Relaxed structures: Ge2SbAlTe5

In Ge2SbAlTe5, every Te atom was replaced by S or Se. Each began in the structure of Ge2SbAlTe5, and the atoms and the lattice relaxed within its symmetry.

Ge2SbAlTe5 (P3m1), relaxed in rev-vdW-DF2 (Quantum ESPRESSO):
{"group": "P3m1", "cell": {"a": 4.183, "c": 16.93}, "sites": [["Al", "1a", 0, 0, 0.3166], ["Ge", "1b", "1/3", "2/3", 0.106], ["Ge", "1c", "2/3", "1/3", 0.9004], ["Sb", "1a", 0, 0, 0.6774], ["Te", "1a", 0, 0, 0.0086], ["Te", "1b", "1/3", "2/3", 0.3983], ["Te", "1b", "1/3", "2/3", 0.804], ["Te", "1c", "2/3", "1/3", 0.2136], ["Te", "1c", "2/3", "1/3", 0.5752]]}
